Relaxed structures: Sr3Fe2O6

In Sr3Fe2O6, every Fe atom was replaced by V, Cr or Co. Each began in the structure of Sr3Fe2O6, and the atoms and the lattice relaxed within its symmetry.

Sr3V2O6 (I4/mmm), spin-polarized, relaxed in PBEsol (doubtful):
{"group": "I4/mmm", "cell": {"a": 3.813, "c": 19.849}, "sites": [["O", "4e", 0, 0, 0.306], ["O", "8g", 0, 0.5, 0.0881], ["Sr", "2a", 0, 0, 0], ["Sr", "4e", 0, 0, 0.1829], ["V", "4e", 0, 0, 0.4041]]}

Sr3V2O6 (I4/mmm), spin-polarized, relaxed in r2SCAN+rVV10:
{"group": "I4/mmm", "cell": {"a": 3.854, "c": 19.92}, "sites": [["O", "4e", 0, 0, 0.3054], ["O", "8g", 0, 0.5, 0.0866], ["Sr", "2a", 0, 0, 0], ["Sr", "4e", 0, 0, 0.1829], ["V", "4e", 0, 0, 0.4028]]}

Sr3V2O6 (I4/mmm), spin-polarized, relaxed in HSE06:
{"group": "I4/mmm", "cell": {"a": 3.891, "c": 20.126}, "sites": [["O", "4e", 0, 0, 0.3044], ["O", "8g", 0, 0.5, 0.0843], ["Sr", "2a", 0, 0, 0], ["Sr", "4e", 0, 0, 0.1839], ["V", "4e", 0, 0, 0.4009]]}

Sr3Cr2O6 (I4/mmm), spin-polarized, relaxed in PBEsol:
{"group": "I4/mmm", "cell": {"a": 3.834, "c": 19.751}, "sites": [["Cr", "4e", 0, 0, 0.3991], ["O", "4e", 0, 0, 0.3046], ["O", "8g", 0, 0.5, 0.086], ["Sr", "2a", 0, 0, 0], ["Sr", "4e", 0, 0, 0.1808]]}

Sr3Cr2O6 (I4/mmm), spin-polarized, relaxed in r2SCAN+rVV10:
{"group": "I4/mmm", "cell": {"a": 3.871, "c": 19.768}, "sites": [["Cr", "4e", 0, 0, 0.3989], ["O", "4e", 0, 0, 0.3045], ["O", "8g", 0, 0.5, 0.0855], ["Sr", "2a", 0, 0, 0], ["Sr", "4e", 0, 0, 0.1806]]}

Sr3Cr2O6 (I4/mmm), spin-polarized, relaxed in HSE06:
{"group": "I4/mmm", "cell": {"a": 3.885, "c": 19.855}, "sites": [["Cr", "4e", 0, 0, 0.3981], ["O", "4e", 0, 0, 0.3045], ["O", "8g", 0, 0.5, 0.0856], ["Sr", "2a", 0, 0, 0], ["Sr", "4e", 0, 0, 0.1808]]}

Sr3Co2O6 (I4/mmm), spin-polarized, unstable to distortion according to a learned potential, relaxed in PBEsol:
{"group": "I4/mmm", "cell": {"a": 3.731, "c": 20.079}, "sites": [["Co", "4e", 0, 0, 0.4039], ["O", "4e", 0, 0, 0.3048], ["O", "8g", 0, 0.5, 0.0854], ["Sr", "2a", 0, 0, 0], ["Sr", "4e", 0, 0, 0.183]]}

Sr3Co2O6 (I4/mmm), spin-polarized, unstable to distortion according to a learned potential, relaxed in r2SCAN+rVV10:
{"group": "I4/mmm", "cell": {"a": 3.776, "c": 20.132}, "sites": [["Co", "4e", 0, 0, 0.4036], ["O", "4e", 0, 0, 0.3049], ["O", "8g", 0, 0.5, 0.0848], ["Sr", "2a", 0, 0, 0], ["Sr", "4e", 0, 0, 0.1833]]}
